Relaxed structures: TiCrN2

Films of TiCrN2 with (110) faces were cut to different thicknesses. Each has the bulk's composition, and bare surfaces. Indices refer to the conventional cell of the ordered crystal (P4/mmm). On the cubic axes of the simpler crystal in which Ti and Cr aren't told apart, (110) is of the type {100}. The in-plane lattice was held at the bulk's, and all atoms relaxed.

TiCrN2 (P4/mmm), spin-polarized, relaxed in PBEsol (Quantum ESPRESSO):
{"group": "P4/mmm", "cell": {"a": 2.94, "c": 4.133}, "sites": [["Cr", "1a", 0, 0, 0], ["N", "1b", 0, 0, 0.5], ["N", "1c", 0.5, 0.5, 0], ["Ti", "1d", 0.5, 0.5, 0.5]]}

The (110) surface of TiCrN2 (P4/mmm), 4.2 Å film, spin-polarized, relaxed in PBEsol (Quantum ESPRESSO):
8
Lattice="4.1331 0 0 0 4.158 0 0 0 15.0785" pbc="T T F"
N 0 0 6.396
Ti 2.067 0 6.549
N 2.067 2.079 6.582
Cr 0 2.079 6.699
Cr 0 0 8.38
N 2.067 0 8.497
Ti 2.067 2.079 8.53
N 0 2.079 8.683

The (110) surface of TiCrN2 (P4/mmm), 6.2 Å film, spin-polarized, relaxed in PBEsol (Quantum ESPRESSO):
12
Lattice="4.1331 0 0 0 4.158 0 0 0 17.157" pbc="T T F"
N 0 0 6.482
Cr 0 2.079 6.52
N 2.067 2.079 6.453
Ti 2.067 0 6.609
Cr 0 0 8.578
N 2.067 0 8.578
N 0 2.079 8.578
Ti 2.067 2.079 8.578
Ti 2.067 0 10.547
Cr 0 2.079 10.637
N 0 0 10.675
N 2.067 2.079 10.704

The (110) surface of TiCrN2 (P4/mmm), 8.3 Å film, spin-polarized, relaxed in PBEsol (Quantum ESPRESSO):
16
Lattice="4.1331 0 0 0 4.158 0 0 0 19.2354" pbc="T T F"
N 0 0 6.487
N 2.067 2.079 6.458
Ti 2.067 0 6.609
Cr 0 2.079 6.57
N 2.067 0 8.544
N 0 2.079 8.545
Cr 0 0 8.584
Ti 2.067 2.079 8.616
Ti 2.067 0 10.62
N 0 0 10.691
Cr 0 2.079 10.652
N 2.067 2.079 10.691
Ti 2.067 2.079 12.627
Cr 0 0 12.666
N 0 2.079 12.748
N 2.067 0 12.778
